Crystal record: KVI3 (P63/mmc)

This crystal was built from CsVI3 (P63/mmc) by replacing Cs by K.

Method
Our DFT code relaxed the cell in HSE06, with our DFT code's soft PAW datasets, plane waves to 420 eV, Gaussian smearing of 0.02 eV. That geometry also served for PBEsol+SOC (VASP). A copy was also relaxed with r2SCAN (our DFT code).

Computing times, on virtual CPUs of a shared AMD EPYC server
Method | k-points | One run
HSE06 (our DFT code) | 4×4×4 | 51 s on 8 CPUs
r2SCAN (our DFT code) | 4×4×4 | 50 s on 2 CPUs
PBEsol+SOC (VASP) | 4×4×4 | not given
r2SCAN (our DFT code, second run) | 4×4×4 | 59 s on 1 CPU
B3LYP (our DFT code) | 3×3×3 | 65 s on 4 CPUs
PBEsol+DMFT (w2dynamics) | 6×6×6 | not given
One run is the wall time to compute the 10-atom cell from scratch, at fixed geometry with those k-points, plus any analysis of its bands, orbitals and charges, which differs between methods. Semilocal runs correct the energies, forces and stresses of B3LYP (our DFT code) for a coarse k-mesh, and a single run's time leaves them out. DMFT's k-points and times are for primitive cells, which can have fewer atoms, and one run covers its bands and all the iterations of its loop.

A machine-learned potential finds that this structure, once disturbed, distorts and gains at least 17 meV per atom. The formation energy's elemental references include the I2 molecule. Bulk KVI3 was computed with parallel spins. At its relaxed geometry under PBEsol, the lower of two antiparallel starts ends about 130 meV per magnetic atom lower, so the moment, gap and stability given are not the ground state's.

Structure
Hexagonal, P63/mmc (No. 194), with a = 8.065 Å, c = 6.967 Å
V 2a (0, 0, 0)
I 6h (0.3244, 0.1622, 1/4)
K 2c (1/3, 2/3, 1/4)

V has 6 I at 2.86 Å.

Properties
Property | Method and value
Band gap (eV) | HSE06 gives 3.30, r2SCAN gives 1.57, PBEsol+SOC gives 0.42
Formation energy (eV/atom) | HSE06 gives −1.373, r2SCAN gives −1.288
Spin moment per atom (μB) | HSE06 gives 0.60, r2SCAN gives 0.60, PBEsol+SOC gives 0.60
Volume per atom (Å³) | HSE06 gives 39.24, r2SCAN gives 38.57
Harmonic-mean electron mass (m_e) | r2SCAN gives 2.279
Highest TO phonon at Γ (cm⁻¹) | HSE06 gives 231, r2SCAN gives 230

The hybrid B3LYP in our DFT code disagrees on the volume per atom, giving 42.25 Å³. Dynamical mean-field theory (PBEsol+DMFT in w2dynamics; U = 5.8 eV and J = 0.64 eV on V d; a static U of 3 eV on I p) describes the paramagnet at 600 K. Such results depend on U and J, and a gap is typically 0.6 eV off. The paramagnet is an insulator, whose states are 82% V d just below the gap and 82% just above. It has a gap of about 2.0 eV and unscreened d moments of up to 3.0 μB.

Stability
At 0 K, HSE06 finds it unstable in this magnetic order.